Relaxed structures: ZrO2

Films of ZrO2 with (001) faces were cut to different thicknesses. Each has the bulk's composition, and bare surfaces. The in-plane lattice was held at the bulk's, and all atoms relaxed.

The (001) surface of ZrO2 (Pnma), 6.5 Å film, relaxed in PBEsol (Quantum ESPRESSO):
12
Lattice="5.5534 0 0 0 3.3196 0 0 0 18.3226" pbc="T T F"
O 2.426 2.49 6.263
O 4.951 0.83 6.775
Zr 1.441 0.83 6.953
Zr 4.171 2.49 7.923
O 2.924 0.83 8.318
O 0.747 2.49 8.275
O 0.147 0.83 10.005
O 3.524 2.49 10.048
Zr 1.394 2.49 10.399
Zr 4.218 0.83 11.37
O 2.174 0.83 11.548
O 5.202 2.49 12.059

The (001) surface of ZrO2 (Pnma), 9.7 Å film, relaxed in PBEsol (Quantum ESPRESSO):
18
Lattice="5.5534 0 0 0 3.3196 0 0 0 21.5591" pbc="T T F"
O 2.378 2.49 5.909
Zr 1.694 0.83 6.765
O 5.188 0.83 6.826
Zr 4.524 2.49 8.068
O 3.167 0.83 8.206
O 1.072 2.49 8.194
O 5.508 0.83 9.727
Zr 1.405 2.49 10.205
O 3.534 2.49 10.192
O 2.02 0.83 11.368
Zr 4.148 0.83 11.354
O 0.046 2.49 11.832
O 4.482 0.83 13.365
O 2.387 2.49 13.353
Zr 1.029 0.83 13.491
O 0.365 2.49 14.733
Zr 3.859 2.49 14.794
O 3.175 0.83 15.65

The (001) surface of ZrO2 (Pnma), 12.9 Å film, relaxed in PBEsol (Quantum ESPRESSO):
24
Lattice="5.5534 0 0 0 3.3196 0 0 0 24.7957" pbc="T T F"
O 2.103 2.49 5.889
Zr 1.464 0.83 6.779
O 4.933 0.83 6.911
O 0.869 2.49 8.161
Zr 4.351 2.49 8.167
O 2.894 0.83 8.318
O 5.448 0.83 9.775
Zr 1.403 2.49 10.122
O 3.559 2.49 10.227
O 2.017 0.83 11.264
Zr 4.154 0.83 11.464
O 0.126 2.49 11.85
O 2.903 2.49 12.945
Zr 1.377 0.83 13.332
O 4.793 0.83 13.532
O 0.782 2.49 14.569
Zr 4.18 2.49 14.673
O 2.671 0.83 15.02
O 0.117 0.83 16.477
Zr 1.575 2.49 16.628
O 3.646 2.49 16.635
O 2.156 0.83 17.885
Zr 4.241 0.83 18.017
O 4.88 2.49 18.907
